Computed properties of Ca2RuPdZn (Imm2)

This crystal was modelled from Ca2IrPdZn (Imm2) by replacing Ir by Ru.

How was it computed?
VASP relaxed the cell in PBEsol, with PBE PAW potentials (Ca_sv, Zn, Ru_pv, Pd), a 450 eV cutoff, Gaussian smearing of 0.1 eV. A copy was also relaxed with the machine-learned potential PET-OMat-S and r2SCAN (GPAW).

Computing times, on virtual CPUs of a shared Intel Xeon server
Method | k-points | One run
PBEsol (VASP) | 11×11×11 | not given
r2SCAN (GPAW) | 11×11×11 | 5.7 min on 8 CPUs
PET-OMat-S | n/a | under 1 s on 1 CPU
PBEsol+DMFT (w2dynamics) | 8×8×8 | not given
One run is the wall time to compute the 5-atom cell from scratch, at fixed geometry with those k-points, plus any analysis of its bands, orbitals and charges, which differs between methods. DMFT's k-points and times are for primitive cells, which can have fewer atoms, and one run covers its bands and all the iterations of its loop.

The density of states is a broadened average over interpolated bands, and can be 20% or more from the value at the Fermi level itself.

Where are the atoms?
The crystal is orthorhombic, Imm2 (No. 44), with a = 4.163 Å, b = 8.678 Å, c = 5.575 Å. Its sites are Ca 4d (0, 0.297, 0.997); Zn 2b (0, 1/2, 0.484); Pd 2a (0, 0, 0.265); Ru 2a (0, 0, 0.740).

What does the calculation predict?
Property | PBEsol | PET-OMat-S | r2SCAN
Formation energy (eV/atom) | −0.249 | −0.290 | n/a
Volume per atom (Å³) | 20.14 | 21.17 | 20.69
Bulk modulus (GPa) | n/a | 66 | n/a
Density of states at E_F (states/eV per atom) | 0.60 | n/a | 0.52

It has no band gap in PBEsol. Dynamical mean-field theory (PBEsol+DMFT in w2dynamics; U = 4.7 eV and J = 0.62 eV on Ru d) describes the paramagnet at 600 K. Such results depend on U and J. The paramagnet is a Fermi liquid. It has a mass enhancement of 1.3 and no large unscreened d moment.

What is known of its stability?
At 0 K, PET-OMat-S finds no imaginary vibration in a supercell of 40 atoms.